Relaxed structures: Mg2CdIn2SiO8

Biaxial strain was applied to Mg2CdIn2SiO8 in the (001) plane. Positive strain is tensile. Indices refer to the conventional cell of the ordered crystal (Cm). The atoms and the rest of the lattice relaxed, so that the only stress is the imposed one.

Mg2CdIn2SiO8 (Cm), relaxed in r2SCAN (VASP):
{"group": "Cm", "cell": {"a": 17.336, "b": 3.289, "c": 5.918, "beta": 97.11}, "sites": [["Cd", "2a", 0.3295, 0.5, 0.6225], ["In", "2a", 0.0077, 0, 0.0039], ["In", "2a", 0.0113, 0.5, 0.4959], ["Mg", "2a", 0.1797, 0, 0.409], ["Mg", "2a", 0.3233, 0, 0.1092], ["O", "2a", 0.0661, 0, 0.3441], ["O", "2a", 0.0757, 0.5, 0.8736], ["O", "2a", 0.1785, 0.5, 0.6057], ["O", "2a", 0.18, 0, 0.008], ["O", "2a", 0.2824, 0.5, 0.9533], ["O", "2a", 0.2916, 0, 0.4043], ["O", "2a", 0.4401, 0, 0.1332], ["O", "2a", 0.4556, 0.5, 0.6518], ["Si", "2a", 0.1786, 0.5, 0.8855]]}

Mg2CdIn2SiO8 (Cm), relaxed in rSCAN (VASP):
{"group": "Cm", "cell": {"a": 17.308, "b": 3.285, "c": 5.907, "beta": 97.13}, "sites": [["Cd", "2a", 0.3295, 0.5, 0.6227], ["In", "2a", 0.0077, 0, 0.0037], ["In", "2a", 0.0113, 0.5, 0.4957], ["Mg", "2a", 0.1797, 0, 0.409], ["Mg", "2a", 0.3233, 0, 0.1095], ["O", "2a", 0.0661, 0, 0.344], ["O", "2a", 0.0757, 0.5, 0.8735], ["O", "2a", 0.1784, 0.5, 0.6057], ["O", "2a", 0.18, 0, 0.0081], ["O", "2a", 0.2824, 0.5, 0.9535], ["O", "2a", 0.2916, 0, 0.4045], ["O", "2a", 0.44, 0, 0.1331], ["O", "2a", 0.4556, 0.5, 0.6516], ["Si", "2a", 0.1786, 0.5, 0.8855]]}

Mg2CdIn2SiO8 (Cm), -1.6% biaxial strain in the (001) plane, relaxed in r2SCAN (VASP):
{"group": "Cm", "cell": {"a": 17.059, "b": 3.237, "c": 6.029, "beta": 96.57}, "sites": [["Cd", "2a", 0.3288, 0.5, 0.6188], ["In", "2a", 0.0074, 0, 0.0056], ["In", "2a", 0.0109, 0.5, 0.4963], ["Mg", "2a", 0.1797, 0, 0.4139], ["Mg", "2a", 0.3228, 0, 0.1068], ["O", "2a", 0.0661, 0, 0.3418], ["O", "2a", 0.0751, 0.5, 0.8737], ["O", "2a", 0.1784, 0.5, 0.6107], ["O", "2a", 0.1805, 0, 0.0093], ["O", "2a", 0.2839, 0.5, 0.9465], ["O", "2a", 0.2917, 0, 0.3977], ["O", "2a", 0.44, 0, 0.1368], ["O", "2a", 0.4559, 0.5, 0.6557], ["Si", "2a", 0.1788, 0.5, 0.8864]]}

Mg2CdIn2SiO8 (Cm), -1.6% biaxial strain in the (001) plane, relaxed in PBE (VASP):
{"group": "Cm", "cell": {"a": 17.218, "b": 3.277, "c": 6.116, "beta": 96.36}, "sites": [["Cd", "2a", 0.3288, 0.5, 0.6154], ["In", "2a", 0.0077, 0, 0.0066], ["In", "2a", 0.01, 0.5, 0.4947], ["Mg", "2a", 0.1795, 0, 0.4199], ["Mg", "2a", 0.3221, 0, 0.1049], ["O", "2a", 0.0662, 0, 0.3429], ["O", "2a", 0.0754, 0.5, 0.8769], ["O", "2a", 0.1782, 0.5, 0.6118], ["O", "2a", 0.1814, 0, 0.0062], ["O", "2a", 0.2845, 0.5, 0.9442], ["O", "2a", 0.2912, 0, 0.3964], ["O", "2a", 0.44, 0, 0.1376], ["O", "2a", 0.456, 0.5, 0.6567], ["Si", "2a", 0.1791, 0.5, 0.8857]]}

Mg2CdIn2SiO8 (Cm), -0.8% biaxial strain in the (001) plane, relaxed in r2SCAN (VASP):
{"group": "Cm", "cell": {"a": 17.198, "b": 3.263, "c": 5.972, "beta": 96.84}, "sites": [["Cd", "2a", 0.3291, 0.5, 0.6208], ["In", "2a", 0.0076, 0, 0.0047], ["In", "2a", 0.0111, 0.5, 0.4961], ["Mg", "2a", 0.1797, 0, 0.4114], ["Mg", "2a", 0.3231, 0, 0.1081], ["O", "2a", 0.0661, 0, 0.343], ["O", "2a", 0.0754, 0.5, 0.8736], ["O", "2a", 0.1785, 0.5, 0.6082], ["O", "2a", 0.1802, 0, 0.0087], ["O", "2a", 0.2831, 0.5, 0.95], ["O", "2a", 0.2917, 0, 0.4009], ["O", "2a", 0.4401, 0, 0.1349], ["O", "2a", 0.4557, 0.5, 0.6537], ["Si", "2a", 0.1787, 0.5, 0.886]]}

Mg2CdIn2SiO8 (Cm), -0.8% biaxial strain in the (001) plane, relaxed in PBE (VASP):
{"group": "Cm", "cell": {"a": 17.357, "b": 3.304, "c": 6.056, "beta": 96.63}, "sites": [["Cd", "2a", 0.3291, 0.5, 0.6171], ["In", "2a", 0.0078, 0, 0.006], ["In", "2a", 0.0104, 0.5, 0.4954], ["Mg", "2a", 0.1796, 0, 0.4165], ["Mg", "2a", 0.3224, 0, 0.1061], ["O", "2a", 0.0661, 0, 0.3441], ["O", "2a", 0.0757, 0.5, 0.8764], ["O", "2a", 0.1783, 0.5, 0.6089], ["O", "2a", 0.181, 0, 0.0059], ["O", "2a", 0.2836, 0.5, 0.9477], ["O", "2a", 0.2913, 0, 0.3996], ["O", "2a", 0.44, 0, 0.1361], ["O", "2a", 0.4558, 0.5, 0.6552], ["Si", "2a", 0.1789, 0.5, 0.8851]]}

Mg2CdIn2SiO8 (Cm), +0.8% biaxial strain in the (001) plane, relaxed in r2SCAN (VASP):
{"group": "Cm", "cell": {"a": 17.475, "b": 3.316, "c": 5.865, "beta": 97.4}, "sites": [["Cd", "2a", 0.3298, 0.5, 0.6241], ["In", "2a", 0.0078, 0, 0.0032], ["In", "2a", 0.0115, 0.5, 0.4956], ["Mg", "2a", 0.1797, 0, 0.4072], ["Mg", "2a", 0.3234, 0, 0.1104], ["O", "2a", 0.0661, 0, 0.3453], ["O", "2a", 0.0761, 0.5, 0.874], ["O", "2a", 0.1784, 0.5, 0.6031], ["O", "2a", 0.1799, 0, 0.007], ["O", "2a", 0.2817, 0.5, 0.9563], ["O", "2a", 0.2916, 0, 0.4077], ["O", "2a", 0.44, 0, 0.1315], ["O", "2a", 0.4555, 0.5, 0.6497], ["Si", "2a", 0.1785, 0.5, 0.8849]]}

Mg2CdIn2SiO8 (Cm), +0.8% biaxial strain in the (001) plane, relaxed in PBE (VASP):
{"group": "Cm", "cell": {"a": 17.637, "b": 3.357, "c": 5.943, "beta": 97.19}, "sites": [["Cd", "2a", 0.3297, 0.5, 0.6201], ["In", "2a", 0.0079, 0, 0.0048], ["In", "2a", 0.0109, 0.5, 0.4957], ["Mg", "2a", 0.1796, 0, 0.4107], ["Mg", "2a", 0.3227, 0, 0.1082], ["O", "2a", 0.066, 0, 0.3466], ["O", "2a", 0.0764, 0.5, 0.8762], ["O", "2a", 0.1783, 0.5, 0.6033], ["O", "2a", 0.1806, 0, 0.005], ["O", "2a", 0.2821, 0.5, 0.954], ["O", "2a", 0.2913, 0, 0.4062], ["O", "2a", 0.4401, 0, 0.1334], ["O", "2a", 0.4555, 0.5, 0.652], ["Si", "2a", 0.1788, 0.5, 0.8838]]}

Mg2CdIn2SiO8 (Cm), +1.6% biaxial strain in the (001) plane, relaxed in r2SCAN (VASP):
{"group": "Cm", "cell": {"a": 17.614, "b": 3.342, "c": 5.816, "beta": 97.67}, "sites": [["Cd", "2a", 0.3302, 0.5, 0.6257], ["In", "2a", 0.008, 0, 0.0024], ["In", "2a", 0.0115, 0.5, 0.4949], ["Mg", "2a", 0.1797, 0, 0.4054], ["Mg", "2a", 0.3234, 0, 0.1116], ["O", "2a", 0.066, 0, 0.3465], ["O", "2a", 0.0765, 0.5, 0.8745], ["O", "2a", 0.1783, 0.5, 0.6005], ["O", "2a", 0.1798, 0, 0.006], ["O", "2a", 0.2811, 0.5, 0.9593], ["O", "2a", 0.2915, 0, 0.4111], ["O", "2a", 0.44, 0, 0.13], ["O", "2a", 0.4554, 0.5, 0.6477], ["Si", "2a", 0.1785, 0.5, 0.8844]]}

Mg2CdIn2SiO8 (Cm), +1.6% biaxial strain in the (001) plane, relaxed in PBE (VASP):
{"group": "Cm", "cell": {"a": 17.777, "b": 3.384, "c": 5.891, "beta": 97.5}, "sites": [["Cd", "2a", 0.3301, 0.5, 0.6218], ["In", "2a", 0.008, 0, 0.0042], ["In", "2a", 0.0111, 0.5, 0.4955], ["Mg", "2a", 0.1796, 0, 0.4082], ["Mg", "2a", 0.3227, 0, 0.1094], ["O", "2a", 0.066, 0, 0.3477], ["O", "2a", 0.0768, 0.5, 0.8763], ["O", "2a", 0.1783, 0.5, 0.6005], ["O", "2a", 0.1805, 0, 0.0044], ["O", "2a", 0.2814, 0.5, 0.9571], ["O", "2a", 0.2914, 0, 0.4097], ["O", "2a", 0.44, 0, 0.132], ["O", "2a", 0.4554, 0.5, 0.6502], ["Si", "2a", 0.1787, 0.5, 0.8831]]}

Mg2CdIn2SiO8 (Cm), +1.6% biaxial strain in the (001) plane, relaxed in rSCAN (VASP):
{"group": "Cm", "cell": {"a": 17.585, "b": 3.337, "c": 5.805, "beta": 97.71}, "sites": [["Cd", "2a", 0.3303, 0.5, 0.626], ["In", "2a", 0.0078, 0, 0.0021], ["In", "2a", 0.0116, 0.5, 0.4949], ["Mg", "2a", 0.1798, 0, 0.4052], ["Mg", "2a", 0.3234, 0, 0.1119], ["O", "2a", 0.0661, 0, 0.3462], ["O", "2a", 0.0765, 0.5, 0.8742], ["O", "2a", 0.1783, 0.5, 0.6006], ["O", "2a", 0.1798, 0, 0.0063], ["O", "2a", 0.2811, 0.5, 0.9596], ["O", "2a", 0.2915, 0, 0.4114], ["O", "2a", 0.4399, 0, 0.1299], ["O", "2a", 0.4554, 0.5, 0.6474], ["Si", "2a", 0.1785, 0.5, 0.8844]]}

Mg2CdIn2SiO8 (Cm), +1.6% biaxial strain in the (001) plane, other dimensions held, relaxed in r2SCAN (VASP):
{"group": "Cm", "cell": {"a": 17.614, "b": 3.342, "c": 5.919, "beta": 97.22}, "sites": [["Cd", "2a", 0.3298, 0.5, 0.6211], ["In", "2a", 0.0083, 0, 0.0045], ["In", "2a", 0.0111, 0.5, 0.496], ["Mg", "2a", 0.1794, 0, 0.4116], ["Mg", "2a", 0.3228, 0, 0.1092], ["O", "2a", 0.0659, 0, 0.3466], ["O", "2a", 0.0765, 0.5, 0.8757], ["O", "2a", 0.1784, 0.5, 0.6039], ["O", "2a", 0.1802, 0, 0.0021], ["O", "2a", 0.2817, 0.5, 0.9543], ["O", "2a", 0.291, 0, 0.4067], ["O", "2a", 0.4405, 0, 0.1329], ["O", "2a", 0.4557, 0.5, 0.6518], ["Si", "2a", 0.1786, 0.5, 0.8838]]}

Mg2CdIn2SiO8 (Cm), +1.6% biaxial strain in the (001) plane, other dimensions held, relaxed in PBE (VASP):
{"group": "Cm", "cell": {"a": 17.777, "b": 3.384, "c": 5.999, "beta": 97.01}, "sites": [["Cd", "2a", 0.3297, 0.5, 0.6174], ["In", "2a", 0.0086, 0, 0.0056], ["In", "2a", 0.0104, 0.5, 0.495], ["Mg", "2a", 0.1793, 0, 0.4163], ["Mg", "2a", 0.3219, 0, 0.1072], ["O", "2a", 0.0658, 0, 0.3477], ["O", "2a", 0.0769, 0.5, 0.8783], ["O", "2a", 0.1784, 0.5, 0.6044], ["O", "2a", 0.1811, 0, 0.9995], ["O", "2a", 0.2821, 0.5, 0.9523], ["O", "2a", 0.2907, 0, 0.4055], ["O", "2a", 0.4405, 0, 0.1344], ["O", "2a", 0.4558, 0.5, 0.6536], ["Si", "2a", 0.1789, 0.5, 0.8828]]}
